TiNb2C2 (R-3m)

This crystal was modelled from TaNb2C2 (R-3m) by replacing Ta by Ti.

How was it computed?
The geometry is from r2SCAN (500 eV cutoff) under symmetry constraints. Values from PBEsol follow a separate relaxation.

Computing times, on virtual CPUs of a shared AMD EPYC server
Method | k-points | One run
r2SCAN | 13×13×13 | 63 s on 1 CPU
PBEsol | 13×13×13 | 41 s on 1 CPU
r2SCAN+D3(BJ)+SOC | 13×13×13 | 81 s on 2 CPUs
HSE06 | 11×11×11 | 30 s on 8 CPUs
HSE03 | 11×11×11 | 24 s on 8 CPUs
One run is the wall time to compute the 5-atom cell from scratch, at fixed geometry with those k-points, plus any analysis of its bands, orbitals and charges, which differs between methods.

The formation energy's elemental references include diamond-cubic C. The plasma energy is the unscreened one, from the bands' slopes on the Fermi surface, which was sampled on a fine grid of its own, and not on the k-mesh. It is not the plasmon's energy, which is shifted by transitions between bands. Among metals that have been measured, Drude fits to optical data mostly come within 10% of such values for simple and noble metals. They are up to about 40% lower for transition metals and their compounds, and lower still for strongly correlated ones. The mean over directions is a root mean square. The resistivity is only the part that phonons cause in a perfect, ordered crystal, by the Boltzmann equation with harmonic phonons and no thermal expansion. In tests, half of 74 compounds measured 1.1 to 2 times r2SCAN's value, or 1.2 to 2.1 times PBEsol's, in part from their defects. A quarter measured more, carbides often several times as much, and a few about a third less than was computed. The mean over directions is the inverse of the mean conductivity, and is near a polycrystal's value.

Where are the atoms?
The crystal is trigonal, R-3m (No. 166, hexagonal axes), with a = 3.126 Å, c = 22.218 Å. Its sites are C 6c (0, 0, 0.3906); Nb 6c (0, 0, 0.2226); Ti 3a (0, 0, 0).

What does the calculation predict?
Property | Method and value
Formation energy (eV/atom) | r2SCAN gives −0.819, PBEsol gives −0.733
Volume per atom (Å³) | r2SCAN gives 12.53, PBEsol gives 12.25
Resistivity from phonons at 300 K (mean over directions), in μΩ cm | r2SCAN gives 19.8, PBEsol gives 25.1
Drude plasma energy (mean over directions), in eV | r2SCAN gives 3.38, PBEsol gives 2.94

It has no band gap in r2SCAN, and the states at the Fermi level are mainly Nb d and Ti d. It has none in HSE06 or HSE03 either.

What is known of its stability?
At 0 K, r2SCAN finds no imaginary vibration in a supercell of 625 atoms.